Relaxed structures: GaAl4P5

In GaAl4P5, every P atom was replaced by As or Sb. Each began in the structure of GaAl4P5, and the atoms and the lattice relaxed within its symmetry.

GaAl4P5 (I-4m2), relaxed in r2SCAN (our DFT code):
{"group": "I-4m2", "cell": {"a": 3.873, "c": 27.341}, "sites": [["Al", "4e", 0, 0, 0.1999], ["Al", "4e", 0, 0, 0.4003], ["Ga", "2a", 0, 0, 0], ["P", "2c", 0, 0.5, 0.25], ["P", "4f", 0, 0.5, 0.0499], ["P", "4f", 0, 0.5, 0.6498]]}

GaAl4P5 (I-4m2), relaxed in LDA (VASP):
{"group": "I-4m2", "cell": {"a": 3.845, "c": 27.135}, "sites": [["Al", "4e", 0, 0, 0.1998], ["Al", "4e", 0, 0, 0.4005], ["Ga", "2a", 0, 0, 0], ["P", "2c", 0, 0.5, 0.25], ["P", "4f", 0, 0.5, 0.0496], ["P", "4f", 0, 0.5, 0.6497]]}

GaAl4As5 (I-4m2), relaxed in r2SCAN (our DFT code):
{"group": "I-4m2", "cell": {"a": 4.017, "c": 28.339}, "sites": [["Al", "4e", 0, 0, 0.2], ["Al", "4e", 0, 0, 0.4001], ["As", "2c", 0, 0.5, 0.25], ["As", "4f", 0, 0.5, 0.0501], ["As", "4f", 0, 0.5, 0.6499], ["Ga", "2a", 0, 0, 0]]}

GaAl4As5 (I-4m2), relaxed in LDA (VASP):
{"group": "I-4m2", "cell": {"a": 3.992, "c": 28.138}, "sites": [["Al", "4e", 0, 0, 0.1999], ["Al", "4e", 0, 0, 0.4003], ["As", "2c", 0, 0.5, 0.25], ["As", "4f", 0, 0.5, 0.0497], ["As", "4f", 0, 0.5, 0.6498], ["Ga", "2a", 0, 0, 0]]}

GaAl4Sb5 (I-4m2), relaxed in LDA (VASP):
{"group": "I-4m2", "cell": {"a": 4.338, "c": 30.414}, "sites": [["Al", "4e", 0, 0, 0.1998], ["Al", "4e", 0, 0, 0.4007], ["Ga", "2a", 0, 0, 0], ["Sb", "2c", 0, 0.5, 0.25], ["Sb", "4f", 0, 0.5, 0.0492], ["Sb", "4f", 0, 0.5, 0.6495]]}

GaAl4As5 (I-4m2), held on the lattice of GaAl4P5, relaxed in r2SCAN (our DFT code):
{"group": "I-4m2", "cell": {"a": 3.873, "c": 27.341}, "sites": [["Al", "4e", 0, 0, 0.1999], ["Al", "4e", 0, 0, 0.4002], ["As", "2c", 0, 0.5, 0.25], ["As", "4f", 0, 0.5, 0.05], ["As", "4f", 0, 0.5, 0.6499], ["Ga", "2a", 0, 0, 0]]}

GaAl4As5 (I-4m2), held on the lattice of GaAl4P5, relaxed in PBEsol (our DFT code):
{"group": "I-4m2", "cell": {"a": 3.867, "c": 27.287}, "sites": [["Al", "4e", 0, 0, 0.1999], ["Al", "4e", 0, 0, 0.4002], ["As", "2c", 0, 0.5, 0.25], ["As", "4f", 0, 0.5, 0.0499], ["As", "4f", 0, 0.5, 0.6498], ["Ga", "2a", 0, 0, 0]]}

GaAl4As5 (I-4m2), held on the lattice of GaAl4P5, relaxed in LDA (VASP):
{"group": "I-4m2", "cell": {"a": 3.845, "c": 27.136}, "sites": [["Al", "4e", 0, 0, 0.1999], ["Al", "4e", 0, 0, 0.4003], ["As", "2c", 0, 0.5, 0.25], ["As", "4f", 0, 0.5, 0.0497], ["As", "4f", 0, 0.5, 0.6497], ["Ga", "2a", 0, 0, 0]]}
